Relaxed structures: In3GaN4

In In3GaN4, a fraction x of the Ga atoms was replaced by Al. Every composition used one cell of 16 atoms with 2 of these sites, and the atoms and the lattice relaxed.

In3GaN4 (Cm), relaxed in r2SCAN (VASP):
{"group": "Cm", "cell": {"a": 11.195, "b": 6.916, "c": 8.191, "beta": 133.0}, "sites": [["Ga", "2a", 0.0873, 0.5, 0.1622], ["Ga", "2a", 0.1637, 0.5, 0.8325], ["In", "2a", 0.0773, 0, 0.1619], ["In", "2a", 0.1738, 0, 0.8355], ["In", "4b", 0.3357, 0.2527, 0.6684], ["In", "4b", 0.4159, 0.248, 0.3286], ["N", "2a", 0.2581, 0.5, 0.1462], ["N", "2a", 0.2674, 0, 0.1629], ["N", "2a", 0.3395, 0.5, 0.8318], ["N", "2a", 0.3741, 0, 0.8531], ["N", "4b", 0.0329, 0.2628, 0.6749], ["N", "4b", 0.1074, 0.2679, 0.3222]]}

In3GaN4 (Cm), relaxed in PBEsol (VASP):
{"group": "Cm", "cell": {"a": 11.17, "b": 6.894, "c": 8.168, "beta": 133.02}, "sites": [["Ga", "2a", 0.0874, 0.5, 0.1623], ["Ga", "2a", 0.1638, 0.5, 0.8326], ["In", "2a", 0.0774, 0, 0.1619], ["In", "2a", 0.1737, 0, 0.8351], ["In", "4b", 0.3357, 0.2527, 0.6683], ["In", "4b", 0.4161, 0.2483, 0.3287], ["N", "2a", 0.2579, 0.5, 0.1461], ["N", "2a", 0.2674, 0, 0.163], ["N", "2a", 0.3393, 0.5, 0.8317], ["N", "2a", 0.3742, 0, 0.8532], ["N", "4b", 0.0328, 0.2629, 0.6749], ["N", "4b", 0.1073, 0.268, 0.3222]]}

In3GaN4 (Cm), relaxed in LDA (SIESTA):
{"group": "Cm", "cell": {"a": 11.122, "b": 6.862, "c": 8.132, "beta": 133.02}, "sites": [["Ga", "2a", 0.3317, 0.5, 0.1673], ["Ga", "2a", 0.4074, 0.5, 0.8376], ["In", "2a", 0.3209, 0, 0.1647], ["In", "2a", 0.4184, 0, 0.8383], ["In", "4b", 0.079, 0.2482, 0.6714], ["In", "4b", 0.1593, 0.253, 0.3316], ["N", "2a", 0.1207, 0, 0.147], ["N", "2a", 0.1563, 0.5, 0.1685], ["N", "2a", 0.2282, 0, 0.8373], ["N", "2a", 0.2369, 0.5, 0.8535], ["N", "4b", 0.3878, 0.268, 0.6777], ["N", "4b", 0.4624, 0.2625, 0.3252]]}

In6AlGaN8 (Cm), relaxed in r2SCAN (VASP):
{"group": "Cm", "cell": {"a": 11.151, "b": 6.89, "c": 8.152, "beta": 132.95}, "sites": [["Al", "2a", 0.0872, 0.5, 0.1625], ["Ga", "2a", 0.163, 0.5, 0.8337], ["In", "2a", 0.0776, 0, 0.1625], ["In", "2a", 0.1753, 0, 0.8358], ["In", "4b", 0.3351, 0.2528, 0.668], ["In", "4b", 0.4157, 0.2488, 0.3275], ["N", "2a", 0.2536, 0.5, 0.1469], ["N", "2a", 0.2676, 0, 0.1632], ["N", "2a", 0.339, 0.5, 0.8327], ["N", "2a", 0.38, 0, 0.8603], ["N", "4b", 0.033, 0.2622, 0.6745], ["N", "4b", 0.107, 0.2732, 0.3183]]}

In6AlGaN8 (Cm), relaxed in PBEsol (VASP):
{"group": "Cm", "cell": {"a": 11.132, "b": 6.871, "c": 8.136, "beta": 132.99}, "sites": [["Al", "2a", 0.0872, 0.5, 0.1626], ["Ga", "2a", 0.1632, 0.5, 0.8338], ["In", "2a", 0.0777, 0, 0.1624], ["In", "2a", 0.175, 0, 0.8354], ["In", "4b", 0.3352, 0.2528, 0.6679], ["In", "4b", 0.416, 0.2491, 0.3278], ["N", "2a", 0.254, 0.5, 0.1468], ["N", "2a", 0.2677, 0, 0.1632], ["N", "2a", 0.3388, 0.5, 0.8324], ["N", "2a", 0.3793, 0, 0.8593], ["N", "4b", 0.0329, 0.2624, 0.6746], ["N", "4b", 0.107, 0.2725, 0.3188]]}

In6AlGaN8 (Cm), relaxed in LDA (SIESTA):
{"group": "Cm", "cell": {"a": 11.08, "b": 6.835, "c": 8.094, "beta": 133.0}, "sites": [["Al", "2a", 0.4076, 0.5, 0.8373], ["Ga", "2a", 0.3323, 0.5, 0.1658], ["In", "2a", 0.3195, 0, 0.1645], ["In", "2a", 0.4179, 0, 0.8377], ["In", "4b", 0.0791, 0.2492, 0.6725], ["In", "4b", 0.1599, 0.2531, 0.3321], ["N", "2a", 0.1153, 0, 0.1405], ["N", "2a", 0.1568, 0.5, 0.1676], ["N", "2a", 0.2279, 0, 0.837], ["N", "2a", 0.2411, 0.5, 0.8527], ["N", "4b", 0.3882, 0.2727, 0.6813], ["N", "4b", 0.4624, 0.262, 0.3256]]}

In3AlN4 (Cm), relaxed in r2SCAN (VASP):
{"group": "Cm", "cell": {"a": 11.104, "b": 6.866, "c": 8.117, "beta": 132.95}, "sites": [["Al", "2a", 0.0879, 0.5, 0.1617], ["Al", "2a", 0.1633, 0.5, 0.8334], ["In", "2a", 0.0759, 0, 0.1616], ["In", "2a", 0.1744, 0, 0.8347], ["In", "4b", 0.3359, 0.2536, 0.6692], ["In", "4b", 0.4156, 0.2487, 0.328], ["N", "2a", 0.2518, 0.5, 0.1392], ["N", "2a", 0.2664, 0, 0.1625], ["N", "2a", 0.3345, 0.5, 0.8323], ["N", "2a", 0.3798, 0, 0.8602], ["N", "4b", 0.0362, 0.2678, 0.6783], ["N", "4b", 0.1078, 0.2738, 0.3188]]}

In3AlN4 (Cm), relaxed in PBEsol (VASP):
{"group": "Cm", "cell": {"a": 11.091, "b": 6.85, "c": 8.106, "beta": 132.99}, "sites": [["Al", "2a", 0.3319, 0.5, 0.1665], ["Al", "2a", 0.4071, 0.5, 0.8379], ["In", "2a", 0.3208, 0, 0.1655], ["In", "2a", 0.419, 0, 0.8385], ["In", "4b", 0.0792, 0.2489, 0.6717], ["In", "4b", 0.1592, 0.2536, 0.3311], ["N", "2a", 0.1159, 0, 0.1407], ["N", "2a", 0.1604, 0.5, 0.168], ["N", "2a", 0.2285, 0, 0.8374], ["N", "2a", 0.2427, 0.5, 0.8598], ["N", "4b", 0.3875, 0.273, 0.6808], ["N", "4b", 0.4595, 0.2671, 0.3221]]}

In3AlN4 (Cm), relaxed in LDA (SIESTA):
{"group": "Cm", "cell": {"a": 11.037, "b": 6.809, "c": 8.062, "beta": 133.01}, "sites": [["Al", "2a", 0.3321, 0.5, 0.1663], ["Al", "2a", 0.4068, 0.5, 0.8377], ["In", "2a", 0.3203, 0, 0.1655], ["In", "2a", 0.4196, 0, 0.8387], ["In", "4b", 0.0792, 0.2491, 0.6719], ["In", "4b", 0.1589, 0.2539, 0.3309], ["N", "2a", 0.1154, 0, 0.1405], ["N", "2a", 0.161, 0.5, 0.1682], ["N", "2a", 0.229, 0, 0.8376], ["N", "2a", 0.2429, 0.5, 0.8599], ["N", "4b", 0.3875, 0.2732, 0.6807], ["N", "4b", 0.4594, 0.267, 0.3221]]}
